Relaxed structures: In2AlAsSb2

Films of In2AlAsSb2 with (11-20) faces were cut to different thicknesses. Each has the bulk's composition, and bare surfaces. Indices refer to the conventional cell of the ordered crystal (P3m1). The in-plane lattice was held at the bulk's, and all atoms relaxed.

The (11-20) surface of In2AlAsSb2 (P3m1), 4.4 Å film, relaxed in PBEsol:
12
Lattice="10.8678 0 0 0 7.6392 0 0 0 15.2052" pbc="T T F"
Sb 1.032 6.095 6.03
Sb 4.803 1.178 6.072
As 8.176 3.58 6.575
In 3.55 6.575 7.225
Al 7.127 1.495 7.33
In 10.632 3.994 7.402
In 10.632 0.174 7.804
Al 7.127 5.314 7.875
In 3.55 2.756 7.98
As 8.176 7.4 8.63
Sb 4.803 4.998 9.133
Sb 1.032 2.276 9.175

The (11-20) surface of In2AlAsSb2 (P3m1), 6.6 Å film, relaxed in PBEsol:
18
Lattice="10.8678 0 0 0 7.6392 0 0 0 17.4105" pbc="T T F"
Sb 4.767 1.375 6.096
Sb 0.759 6.463 6.095
As 8.012 3.727 6.542
In 3.496 6.61 6.801
In 10.601 3.994 6.913
Al 7.206 1.47 7.138
In 3.98 2.249 8.705
Sb 1.106 2.305 8.705
Al 7.46 4.848 8.705
Sb 4.762 4.969 8.705
In 10.84 7.343 8.705
As 8.132 7.401 8.705
Al 7.206 1.47 10.272
In 10.601 3.994 10.498
In 3.496 6.61 10.609
As 8.012 3.727 10.869
Sb 4.767 1.375 11.314
Sb 0.759 6.463 11.315

The (11-20) surface of In2AlAsSb2 (P3m1), 8.8 Å film, relaxed in PBEsol:
24
Lattice="10.8678 0 0 0 7.6392 0 0 0 19.6157" pbc="T T F"
Sb 4.795 1.351 6.021
Sb 0.815 6.418 5.976
As 7.978 3.743 6.655
In 3.493 6.663 6.896
In 10.549 4.087 7.037
Al 7.125 1.512 7.309
In 3.794 2.401 8.45
In 10.798 7.466 8.458
Al 7.43 4.951 8.732
Sb 0.986 2.401 8.805
Sb 4.748 5.02 8.786
As 8.13 7.462 8.807
Sb 4.748 1.201 10.83
As 8.13 3.642 10.809
Sb 0.986 6.22 10.811
Al 7.43 1.131 10.884
In 10.798 3.646 11.157
In 3.794 6.221 11.166
Al 7.125 5.332 12.306
In 10.549 0.268 12.578
In 3.493 2.843 12.72
As 7.978 7.562 12.961
Sb 0.815 2.598 13.64
Sb 4.795 5.171 13.595
